Relaxed structures: Cd4SSeTe2

Films of Cd4SSeTe2 with (11-20) faces were cut to different thicknesses. Each has the bulk's composition, and bare surfaces. Indices refer to the conventional cell of the ordered crystal (R3m). The in-plane lattice was held at the bulk's, and all atoms relaxed.

The (11-20) surface of Cd4SSeTe2 (R3m), 4.4 Å film, relaxed in r2SCAN (VASP):
16
Lattice="14.7475 -0.0009 0 -1.3391 7.581 0 0 0 15.202" pbc="T T F"
Te 1.977 3.982 6.059
Te 12.579 6.09 6.098
Se 5.988 2.028 6.362
S 9.887 0.299 6.615
Cd -0.583 4.06 7.18
Cd 10.046 5.986 7.24
Cd 3.544 2.026 7.287
Cd 7.513 0.163 7.351
Cd 6.843 3.954 7.851
Cd 2.875 5.817 7.915
Cd 0.086 0.27 8.022
Cd 10.715 2.195 7.962
S 9.217 4.089 8.587
Se 5.319 5.818 8.84
Te 2.646 0.192 9.143
Te 13.249 2.3 9.104

The (11-20) surface of Cd4SSeTe2 (R3m), 4.4 Å film, relaxed in PBEsol (VASP):
16
Lattice="14.6163 0 0 -1.3267 7.511 0 0 0 15.202" pbc="T T F"
Te 1.959 3.948 6.069
Te 12.464 6.025 6.103
Se 5.941 2.025 6.35
S 9.801 0.3 6.595
Cd -0.579 4.018 7.193
Cd 9.949 5.925 7.242
Cd 7.446 0.166 7.345
Cd 3.517 2.005 7.287
Cd 6.783 3.922 7.857
Cd 2.854 5.761 7.915
Cd 0.085 0.263 8.009
Cd 10.612 2.169 7.96
S 9.138 4.055 8.607
Se 5.278 5.78 8.852
Te 2.622 0.192 9.133
Te 13.128 2.27 9.099

The (11-20) surface of Cd4SSeTe2 (R3m), 6.6 Å film, relaxed in r2SCAN (VASP):
24
Lattice="14.7475 -0.0009 0 -1.3391 7.581 0 0 0 17.404" pbc="T T F"
Te 2.127 4.328 6.13
Te 12.565 6.195 6.159
Se 6.178 2.328 6.399
S 9.941 0.353 6.591
Cd -0.545 4.058 6.811
Cd 3.636 2.133 6.869
Cd 7.505 0.194 7.008
Cd 9.95 5.884 7.028
Te 2.622 0.29 8.702
Cd 10.435 1.729 8.702
Te 13.242 2.247 8.702
Cd 6.722 3.573 8.702
S 9.263 4.09 8.702
Cd 2.705 5.397 8.702
Se 5.359 5.921 8.702
Cd 13.202 7.291 8.702
Cd 7.505 0.194 10.396
Cd 9.95 5.884 10.376
Cd 3.636 2.133 10.535
Cd -0.545 4.058 10.593
S 9.941 0.353 10.813
Se 6.178 2.328 11.005
Te 12.565 6.195 11.245
Te 2.127 4.328 11.274

The (11-20) surface of Cd4SSeTe2 (R3m), 6.6 Å film, relaxed in PBEsol (VASP):
24
Lattice="14.6163 0 0 -1.3267 7.511 0 0 0 17.404" pbc="T T F"
Te 2.106 4.294 6.148
Te 12.455 6.146 6.176
Se 6.124 2.318 6.403
S 9.86 0.357 6.592
Cd -0.543 4.023 6.844
Cd 3.602 2.118 6.904
Cd 7.443 0.201 7.037
Cd 9.865 5.831 7.059
Te 2.594 0.273 8.702
Cd 10.341 1.699 8.702
Te 13.121 2.213 8.702
Cd 6.657 3.531 8.702
S 9.178 4.04 8.702
Cd 2.676 5.336 8.702
Se 5.307 5.861 8.702
Cd 13.087 7.214 8.702
Cd 9.865 5.831 10.345
Cd 7.443 0.201 10.367
Cd 3.602 2.118 10.5
Cd -0.543 4.023 10.56
S 9.86 0.357 10.812
Se 6.124 2.318 11.001
Te 12.455 6.146 11.228
Te 2.106 4.294 11.256

The (11-20) surface of Cd4SSeTe2 (R3m), 8.8 Å film, relaxed in r2SCAN (VASP):
32
Lattice="14.7475 -0.0009 0 -1.3391 7.581 0 0 0 19.606" pbc="T T F"
Te 2.109 4.295 5.997
Te 12.509 6.151 6.034
Se 6.202 2.318 6.362
S 9.937 0.345 6.656
Cd 3.673 2.211 6.946
Cd -0.53 4.129 6.88
Cd 7.518 0.246 7.2
Cd 9.997 5.93 7.215
Cd 2.769 5.506 8.44
Cd 13.3 7.449 8.385
Cd 10.47 1.829 8.616
Cd 6.754 3.668 8.552
Te 2.678 0.35 8.742
Te 13.268 2.318 8.77
S 9.27 4.141 8.835
Se 5.386 5.967 8.847
S 9.939 0.35 10.771
Se 6.056 2.177 10.759
Te 12.598 6.108 10.836
Te 2.009 4.14 10.864
Cd 9.8 5.619 10.99
Cd 6.084 7.458 11.054
Cd 3.438 1.715 11.166
Cd 13.969 3.659 11.221
Cd 10.666 2.139 12.391
Cd 6.848 4.036 12.406
Cd 0.14 0.338 12.726
Cd 3.004 6.001 12.66
S 9.268 4.135 12.95
Se 5.533 6.109 13.244
Te 2.779 0.504 13.609
Te 13.179 2.36 13.572

The (11-20) surface of Cd4SSeTe2 (R3m), 8.8 Å film, relaxed in PBEsol (VASP):
32
Lattice="14.6163 0 0 -1.3267 7.511 0 0 0 19.606" pbc="T T F"
Te 2.083 4.255 6.023
Te 12.394 6.096 6.058
Se 6.15 2.305 6.377
S 9.859 0.351 6.67
Cd -0.529 4.096 6.924
Cd 3.641 2.196 6.985
Cd 7.458 0.253 7.233
Cd 9.908 5.875 7.249
Cd 2.738 5.451 8.446
Cd 13.185 7.381 8.388
Cd 10.383 1.802 8.635
Cd 6.691 3.631 8.565
Te 2.652 0.344 8.761
Te 13.154 2.293 8.795
S 9.188 4.093 8.846
Se 5.333 5.912 8.857
Se 5.996 2.156 10.749
S 9.852 0.338 10.76
Te 1.989 4.099 10.845
Te 12.49 6.048 10.811
Cd 9.719 5.557 10.971
Cd 6.028 7.387 11.041
Cd 3.401 1.695 11.16
Cd 13.849 3.626 11.218
Cd 10.571 2.12 12.357
Cd 6.795 4.009 12.373
Cd 2.978 5.951 12.621
Cd 0.134 0.34 12.682
S 9.196 4.106 12.936
Se 5.486 6.061 13.229
Te 13.057 2.341 13.548
Te 2.747 0.499 13.583

The (11-20) surface of Cd4SSeTe2 (R3m), 11.0 Å film, relaxed in r2SCAN (VASP):
40
Lattice="14.7475 -0.0009 0 -1.3391 7.581 0 0 0 21.8081" pbc="T T F"
Te 2.143 4.369 5.962
Te 12.501 6.199 6.037
Se 6.245 2.391 6.403
S 9.981 0.374 6.729
Cd 3.692 2.255 6.836
Cd -0.514 4.162 6.752
Cd 7.548 0.286 7.149
Cd 10.003 5.918 7.22
Cd 13.273 7.448 8.439
Cd 2.778 5.522 8.457
Te 2.672 0.365 8.584
Te 13.252 2.332 8.601
Cd 6.75 3.652 8.673
Cd 10.461 1.796 8.769
S 9.273 4.132 8.847
Se 5.401 5.981 8.759
S 9.925 0.373 10.904
Cd 3.484 1.761 10.904
Se 6.123 2.242 10.904
Cd 14.047 3.734 10.904
Te 2.083 4.216 10.904
Cd 9.772 5.617 10.904
Te 12.574 6.158 10.904
Cd 6.052 7.451 10.904
Cd 10.461 1.796 13.04
S 9.273 4.132 12.961
Se 5.401 5.981 13.049
Cd 6.75 3.652 13.135
Te 2.672 0.365 13.224
Te 13.252 2.332 13.207
Cd 2.778 5.522 13.351
Cd 13.273 7.448 13.369
Cd 10.003 5.918 14.588
Cd 7.548 0.286 14.66
Cd 3.692 2.255 14.972
S 9.981 0.374 15.079
Cd -0.514 4.162 15.056
Se 6.245 2.391 15.405
Te 2.143 4.369 15.846
Te 12.501 6.199 15.771

The (11-20) surface of Cd4SSeTe2 (R3m), 11.0 Å film, relaxed in PBEsol (VASP):
40
Lattice="14.6163 0 0 -1.3267 7.511 0 0 0 21.8081" pbc="T T F"
Te 2.122 4.336 6.008
Te 12.389 6.149 6.083
Se 6.194 2.376 6.428
S 9.901 0.378 6.75
Cd -0.51 4.128 6.809
Cd 3.661 2.242 6.892
Cd 7.487 0.29 7.198
Cd 9.916 5.866 7.274
Cd 2.748 5.468 8.486
Cd 13.16 7.375 8.47
Te 2.645 0.358 8.613
Te 13.133 2.302 8.629
Cd 6.688 3.615 8.69
Cd 10.368 1.773 8.789
Se 5.348 5.923 8.784
S 9.19 4.085 8.871
S 9.839 0.367 10.904
Cd 3.449 1.747 10.904
Se 6.063 2.227 10.904
Cd 13.922 3.695 10.904
Te 2.061 4.177 10.904
Cd 9.687 5.563 10.904
Te 12.464 6.096 10.904
Cd 5.998 7.388 10.904
S 9.19 4.085 12.938
Cd 10.368 1.773 13.019
Se 5.348 5.923 13.024
Cd 6.688 3.615 13.118
Te 2.645 0.358 13.195
Te 13.133 2.302 13.179
Cd 2.748 5.468 13.322
Cd 13.16 7.375 13.338
Cd 9.916 5.866 14.534
Cd 7.487 0.29 14.61
Cd 3.661 2.242 14.916
Cd -0.51 4.128 14.999
S 9.901 0.378 15.058
Se 6.194 2.376 15.38
Te 12.389 6.149 15.725
Te 2.122 4.336 15.8
